Relaxed structures: WMn2In

In WMn2In, every In atom was replaced by Al or Ge. Each began in the structure of WMn2In, and the atoms and the lattice relaxed within its symmetry.

WMn2In (P4/mmm), spin-polarized, relaxed in PBEsol (VASP):
{"group": "P4/mmm", "cell": {"a": 3.028, "c": 6.114}, "sites": [["In", "1d", 0.5, 0.5, 0.5], ["Mn", "2g", 0, 0, 0.2224], ["W", "1c", 0.5, 0.5, 0]]}

WMn2In (P4/mmm), spin-polarized, relaxed in LDA (GPAW):
{"group": "P4/mmm", "cell": {"a": 3.002, "c": 6.049}, "sites": [["In", "1d", 0.5, 0.5, 0.5], ["Mn", "2g", 0, 0, 0.2233], ["W", "1c", 0.5, 0.5, 0]]}

WMn2In (P4/mmm), spin-polarized, relaxed in rMS-RPBEl (VASP) (doubtful):
{"group": "P4/mmm", "cell": {"a": 3.169, "c": 6.281}, "sites": [["In", "1d", 0.5, 0.5, 0.5], ["Mn", "2g", 0, 0, 0.2189], ["W", "1c", 0.5, 0.5, 0]]}

WMn2In (P4/mmm), spin-polarized, relaxed in rSCAN (VASP) (doubtful):
{"group": "P4/mmm", "cell": {"a": 3.183, "c": 6.295}, "sites": [["In", "1d", 0.5, 0.5, 0.5], ["Mn", "2g", 0, 0, 0.2211], ["W", "1c", 0.5, 0.5, 0]]}

WMn2Al (P4/mmm), spin-polarized, relaxed in PBEsol (VASP) (doubtful):
{"group": "P4/mmm", "cell": {"a": 2.954, "c": 5.754}, "sites": [["Al", "1d", 0.5, 0.5, 0.5], ["Mn", "2g", 0, 0, 0.247], ["W", "1c", 0.5, 0.5, 0]]}

WMn2Al (P4/mmm), spin-polarized, relaxed in LDA (GPAW) (doubtful):
{"group": "P4/mmm", "cell": {"a": 2.929, "c": 5.704}, "sites": [["Al", "1d", 0.5, 0.5, 0.5], ["Mn", "2g", 0, 0, 0.2478], ["W", "1c", 0.5, 0.5, 0]]}

WMn2Al (P4/mmm), spin-polarized, relaxed in rMS-RPBEl (VASP):
{"group": "P4/mmm", "cell": {"a": 2.978, "c": 5.786}, "sites": [["Al", "1d", 0.5, 0.5, 0.5], ["Mn", "2g", 0, 0, 0.2421], ["W", "1c", 0.5, 0.5, 0]]}

WMn2Al (P4/mmm), spin-polarized, relaxed in rSCAN (VASP) (doubtful):
{"group": "P4/mmm", "cell": {"a": 3.108, "c": 5.903}, "sites": [["Al", "1d", 0.5, 0.5, 0.5], ["Mn", "2g", 0, 0, 0.2423], ["W", "1c", 0.5, 0.5, 0]]}

WMn2Ge (P4/mmm), relaxed in LDA (GPAW):
{"group": "P4/mmm", "cell": {"a": 2.942, "c": 5.61}, "sites": [["Ge", "1d", 0.5, 0.5, 0.5], ["Mn", "2g", 0, 0, 0.2559], ["W", "1c", 0.5, 0.5, 0]]}

WMn2Ge (P4/mmm), relaxed in rSCAN (VASP):
{"group": "P4/mmm", "cell": {"a": 2.967, "c": 5.666}, "sites": [["Ge", "1d", 0.5, 0.5, 0.5], ["Mn", "2g", 0, 0, 0.2521], ["W", "1c", 0.5, 0.5, 0]]}

WMn2Al (P4/mmm), held on the lattice of WMn2In, spin-polarized, relaxed in PBEsol (VASP) (doubtful):
{"group": "P4/mmm", "cell": {"a": 3.021, "c": 6.128}, "sites": [["Al", "1d", 0.5, 0.5, 0.5], ["Mn", "2g", 0, 0, 0.2366], ["W", "1c", 0.5, 0.5, 0]]}

WMn2Al (P4/mmm), held on the lattice of WMn2In, spin-polarized, relaxed in LDA (GPAW):
{"group": "P4/mmm", "cell": {"a": 3.002, "c": 6.049}, "sites": [["Al", "1d", 0.5, 0.5, 0.5], ["Mn", "2g", 0, 0, 0.2373], ["W", "1c", 0.5, 0.5, 0]]}

WMn2Al (P4/mmm), held on the lattice of WMn2In, spin-polarized, relaxed in rSCAN (VASP) (doubtful):
{"group": "P4/mmm", "cell": {"a": 3.184, "c": 6.29}, "sites": [["Al", "1d", 0.5, 0.5, 0.5], ["Mn", "2g", 0, 0, 0.2339], ["W", "1c", 0.5, 0.5, 0]]}
